Relaxed structures: Ge3Si3N8

One point defect at a time was put into Ge3Si3N8: Ge vacancy (site 1 of 3); Si-on-Ge antisite (site 1 of 3). The perfect cell has 28 atoms. Its lattice was held, and the atoms relaxed.

A neutral Ge vacancy (site 1 of 3) in Ge3Si3N8 (Pm), 28-atom cell, spin-polarized, relaxed in LDA (GPAW):
27
Lattice="0 5.9668 0 -7.7848 0 0.0152 3.8793 -2.9834 6.787" pbc="T T T"
N -2.525 0 0.203
N -2.489 2.983 0.205
Ge -2.546 1.497 1.214
Ge -2.546 4.47 1.214
Si -5.56 1.495 1.616
Si -5.56 4.472 1.616
N -6.415 0 2.091
N -6.393 2.983 2.067
N -3.982 1.517 2.339
N -1.012 1.5 2.253
N -3.982 4.45 2.339
N -1.012 4.466 2.253
Si -0.266 0 2.724
Si -0.214 2.983 2.72
Si -3.632 -1.475 4.039
Si -3.632 1.475 4.039
N -2.834 0 4.344
N 0.02 0 4.405
N -2.863 2.983 4.448
N 0.007 2.983 4.443
N 2.605 -1.489 4.788
N 2.605 1.489 4.788
Ge 1.652 0 5.199
Ge 1.678 2.983 5.195
Ge -1.436 2.983 5.609
N -1.455 -1.559 6.72
N -1.455 1.559 6.72

A neutral Si-on-Ge antisite (site 1 of 3) in Ge3Si3N8 (Pm), 28-atom cell, relaxed in LDA (GPAW):
28
Lattice="0 5.9668 0 -7.7848 0 0.0152 3.8793 -2.9834 6.787" pbc="T T T"
N -2.52 0 0.184
N -2.481 2.983 0.201
Ge -2.496 1.49 1.213
Ge -2.496 4.477 1.213
Si -5.551 1.498 1.607
Si -5.551 4.468 1.607
N -6.391 0 2.057
N -6.381 2.983 2.07
N -3.96 1.48 2.315
N -0.99 1.49 2.284
N -3.96 4.487 2.315
N -0.99 4.477 2.284
Si -0.205 2.983 2.748
Si -0.214 0 2.774
Si -3.648 -1.48 4.018
Si -3.648 1.48 4.018
N -2.827 0 4.524
N -0.088 0 4.516
N -2.876 2.983 4.479
N -0.006 2.983 4.461
N 2.573 -1.478 4.725
N 2.573 1.478 4.725
Ge 1.624 0 5.18
Ge 1.67 2.983 5.17
Si -1.447 0 5.623
Ge -1.422 2.983 5.632
N -1.485 -1.427 6.642
N -1.485 1.427 6.642
